Trigonal Hf2V3S7Se3 from first principles

This crystal was modelled from Hf2Sn3S7Se3 (P3m1; itself made from SnS2 by substitution) by replacing Sn by V.

We optimised the atoms and lattice with plane-wave rev-vdW-DF2 in VASP, keeping the symmetry.

Computing times, on virtual CPUs of a shared server
Method | k-points | One run
rev-vdW-DF2 (VASP) | 10×10×1 | 24 min on 16 CPUs
One run is the wall time to compute the 15-atom cell from scratch, at fixed geometry with those k-points, plus any analysis of its bands, orbitals and charges, which differs between methods.

The density of states is a broadened average over interpolated bands, and can be 20% or more from the value at the Fermi level itself. The formation energy's elemental references include the S8 molecule. The spins were started parallel, and another order may lie lower.

Trigonal, P3m1 (No. 156), with a = 3.452 Å, c = 28.975 Å
S 1b (1/3, 2/3, 0.0460), 1c (2/3, 1/3, 0.1435), 1b (1/3, 2/3, 0.2488), 1b (1/3, 2/3, 0.4613), 1c (2/3, 1/3, 0.5585), 1b (1/3, 2/3, 0.6515), 1c (2/3, 1/3, 0.7460)
Se 1c (2/3, 1/3, 0.3499), 1b (1/3, 2/3, 0.8448), 1c (2/3, 1/3, 0.9472)
V 1a (0, 0, 0.0016), 1a (0, 0, 0.6049), 1a (0, 0, 0.7904)
Hf 1a (0, 0, 0.1961), 1a (0, 0, 0.4096)

Property | rev-vdW-DF2
Formation energy (eV/atom) | −1.144
Spin moment per atom (μB) | 0.20
Volume per atom (Å³) | 19.93
Density of states within 0.4 eV of E_F (states/eV per atom) | 0.50

It has no band gap in rev-vdW-DF2, and the states at the Fermi level are mainly V d. Local-orbital LDA in the program SIESTA disagrees on the volume per atom, giving 18.52 Å³.